Relaxed structures: InGaO3

In InGaO3, one In atom in 6 was replaced by Si, Zn or Sn. All runs used one cell of 30 atoms, in which the atoms and the lattice relaxed.

InGaO3 (P63/mmc), relaxed in LDA (VASP):
{"group": "P6_3/mmc", "cell": {"a": 3.3, "c": 11.949}, "sites": [["Ga", "2d", "1/3", "2/3", 0.75], ["In", "2a", 0, 0, 0], ["O", "2b", 0, 0, 0.25], ["O", "4f", "1/3", "2/3", 0.5874]]}

Si substituting for In in InGaO3 (P63/mmc), 1 in 6, relaxed in LDA (VASP):
{"group": "P-31m", "cell": {"a": 5.638, "c": 11.944}, "sites": [["Ga", "6k", 0, 0.3287, 0.7461], ["In", "1a", 0, 0, 0], ["In", "2c", "1/3", "2/3", 0], ["In", "2d", "1/3", "2/3", 0.5], ["O", "2e", 0, 0, 0.2401], ["O", "4h", "1/3", "2/3", 0.2717], ["O", "6k", 0, 0.2808, 0.5794], ["O", "6k", 0, 0.3402, 0.9087], ["Si", "1b", 0, 0, 0.5]]}

Zn substituting for In in InGaO3 (P63/mmc), 1 in 6, spin-polarized, relaxed in LDA (VASP):
{"group": "P-31m", "cell": {"a": 5.683, "c": 11.901}, "sites": [["Ga", "6k", 0, 0.3307, 0.7474], ["In", "1a", 0, 0, 0], ["In", "2c", "1/3", "2/3", 0], ["In", "2d", "1/3", "2/3", 0.5], ["O", "2e", 0, 0, 0.2452], ["O", "4h", "1/3", "2/3", 0.2541], ["O", "6k", 0, 0.3209, 0.5849], ["O", "6k", 0, 0.3353, 0.9114], ["Zn", "1b", 0, 0, 0.5]]}

Sn substituting for In in InGaO3 (P63/mmc), 1 in 6, relaxed in LDA (VASP):
{"group": "P-31m", "cell": {"a": 5.719, "c": 12.071}, "sites": [["Ga", "6k", 0, 0.3327, 0.7517], ["In", "1a", 0, 0, 0], ["In", "2c", "1/3", "2/3", 0], ["In", "2d", "1/3", "2/3", 0.5], ["O", "2e", 0, 0, 0.2509], ["O", "4h", "1/3", "2/3", 0.2567], ["O", "6k", 0, 0.3215, 0.585], ["O", "6k", 0, 0.3344, 0.912], ["Sn", "1b", 0, 0, 0.5]]}
